Computed properties of Sn4C3O (Cmmm)

This crystal was derived from Ti4C3O (Cmmm) by replacing Ti by Sn.

Method
We optimised the atoms and lattice with plane-wave r2SCAN in our DFT code, keeping the symmetry. For comparison we relaxed it with PBEsol (our DFT code) and the machine-learned potential SevenNet-0.

Computing times, on virtual CPUs of a shared AMD EPYC server
Method | k-points | One run
r2SCAN (our DFT code) | 8×8×13 | 74 s on 1 CPU
r2SCAN (VASP) | 8×8×13 | not given
PBEsol (our DFT code) | 8×8×13 | 52 s on 1 CPU
TPSS (VASP) | 8×8×13 | not given
HSEsol (our DFT code) | 5×5×7 | 58 s on 2 CPUs
HSE06 (our DFT code) | 7×7×11 | 55 s on 8 CPUs
SevenNet-0 | n/a | under 1 s on 1 CPU
One run is the wall time to compute the 8-atom cell from scratch, at fixed geometry with those k-points, plus any analysis of its bands, orbitals and charges, which differs between methods.

A machine-learned potential finds that this structure, once disturbed, distorts and gains at least 23 meV per atom. The formation energy's elemental references include diamond-cubic C. The density of states is a broadened average over interpolated bands, and can be 20% or more from the value at the Fermi level itself.

Structure
The crystal is orthorhombic (Cmmm). Its primitive cell in fractional coordinates:
a, b, c = 5.88, 5.88, 3.418 Å; α, β, γ = 90°, 90°, 109.04°
C 0.5 0.5 0.5
C 0 0.5 0
C 0.5 0 0
O 0 0 0.5
Sn 0.2626 0.2626 0
Sn 0.7374 0.7374 0
Sn 0.7447 0.2553 0.5
Sn 0.2553 0.7447 0.5

Properties
Property | r2SCAN | PBEsol | SevenNet-0
Formation energy (eV/atom) | 0.688 | 0.630 | n/a
Volume per atom (Å³) | 13.96 | 13.81 | 14.89
Bulk modulus (GPa) | n/a | 144 | 104
Density of states at E_F (states/eV per atom) | 0.19 | 0.19 | n/a
Shear modulus (GPa) | n/a | 84 | 29
Debye temperature from elasticity (K) | n/a | 450 | 270

It has no band gap in r2SCAN, and the states at the Fermi level are mainly Sn s and Sn p. It has none in HSE06 either.

Stability
At 0 K, SevenNet-0 finds it unstable, with imaginary vibration at the zone centre (down to 308i cm⁻¹). In r2SCAN it is unstable against its elements.